Relaxed structures: In5PAs2Sb2

One point defect at a time was put into In5PAs2Sb2: As vacancy (site 2 of 2); Sb-on-As antisite (site 2 of 2). The perfect cell has 30 atoms. Its lattice was held, and the atoms relaxed.

A neutral As vacancy (site 2 of 2) in In5PAs2Sb2 (Cm), 30-atom cell, relaxed in PBEsol (VASP):
29
Lattice="7.2907 -6.6022 -0.0065 7.2907 6.6022 -0.0065 -5.3106 0 9.3608" pbc="T T T"
In 7.299 -2.209 0.006
In 7.299 2.209 0.006
Sb 7.847 -4.617 1.345
Sb 7.847 4.617 1.345
Sb 8.175 0 1.492
In 3.397 -2.139 1.903
In 11.029 0 1.865
In 3.397 2.139 1.903
P 3.995 -4.347 3.22
P 4.026 0 3.239
P 3.995 4.347 3.22
In 6.504 -4.379 3.817
In 6.504 4.379 3.817
In 6.563 0 3.851
As 7.337 -2.21 5.142
As 7.337 2.21 5.142
As -0.127 0 5.187
In 2.696 -4.455 5.42
In 2.571 0 5.39
In 2.696 4.455 5.42
Sb 3.452 -2.164 6.956
Sb 3.452 2.164 6.956
Sb 10.378 0 7.195
In 6.247 -2.129 7.572
In -1.348 0 7.567
In 6.247 2.129 7.572
As -0.619 -2.194 8.933
As -0.619 2.194 8.933
In 8.114 0 9.214

A neutral Sb-on-As antisite (site 2 of 2) in In5PAs2Sb2 (Cm), 30-atom cell, relaxed in PBEsol (VASP):
30
Lattice="7.2907 -6.6022 -0.0065 7.2907 6.6022 -0.0065 -5.3106 0 9.3608" pbc="T T T"
Sb 7.993 -4.391 1.51
Sb 7.938 0 1.533
Sb 7.993 4.391 1.51
In 3.469 -2.219 1.945
In 3.469 2.219 1.945
In 10.695 0 2.036
P 3.976 0 3.204
P 3.989 -4.395 3.255
P 3.989 4.395 3.255
In 6.47 -4.427 3.868
In 6.43 0 3.891
In 6.47 4.427 3.868
As 7.219 -2.216 5.126
As 7.219 2.216 5.126
As -0.033 0 5.175
In 2.561 -4.391 5.371
In 2.603 0 5.35
In 2.561 4.391 5.371
Sb 3.297 -2.204 6.909
Sb 10.66 0 6.857
Sb 3.297 2.204 6.909
In 6.039 -2.313 7.471
In -1.197 0 7.541
In 6.039 2.313 7.471
As -0.659 -2.174 8.938
Sb 6.634 0 8.914
As -0.659 2.174 8.938
In 1.93 -2.198 9.336
In -5.212 0 9.323
In 1.93 2.198 9.336
